Crystal record: LaNiZn2 (Cmmm)

The starting structure is that of LaNiGa2 (Cmmm), with Ga replaced by Zn.

Method
VASP relaxed the cell in PBEsol, with PBE PAW potentials (Ni, Zn, La), a 450 eV cutoff, Gaussian smearing of 0.1 eV. A copy was also relaxed with the machine-learned potential MACE-MPA-0.

Computing times, on virtual CPUs of a shared server
Method | k-points | One run
PBEsol (VASP) | 9×10×9 | 4 min on 6 CPUs
MACE-MPA-0 | n/a | under 1 s on 1 CPU
One run is the wall time to compute the 8-atom cell from scratch, at fixed geometry with those k-points, plus any analysis of its bands, orbitals and charges, which differs between methods.

The density of states is a broadened average over interpolated bands, and can be 20% or more from the value at the Fermi level itself. The properties listed below are for a state with no moment on Ni.

Structure
{"space_group": "Cmmm (No. 65)", "abc_angstrom": [4.145, 18.19, 3.975], "angles": [90, 90, 90], "sites": [["Ni", "4j", 0, 0.4252, 0.5], ["Zn", "2b", 0, 0.5, 0], ["Zn", "2d", 0, 0, 0.5], ["Zn", "4j", 0, 0.2891, 0.5], ["La", "4i", 0, 0.1387, 0]]}

Properties
Property | Method and value
Formation energy (eV/atom) | PBEsol gives −0.346, MACE-MPA-0 gives −0.374
Volume per atom (Å³) | PBEsol gives 18.73, MACE-MPA-0 gives 19.97
Bulk modulus (GPa) | MACE-MPA-0 gives 60
Density of states at E_F (states/eV per atom) | PBEsol gives 0.66

It has no band gap in PBEsol, and the states at the Fermi level are mainly Ni d, La d and Zn p.

Stability
At 0 K, MACE-MPA-0 finds no imaginary vibration in a supercell of 32 atoms.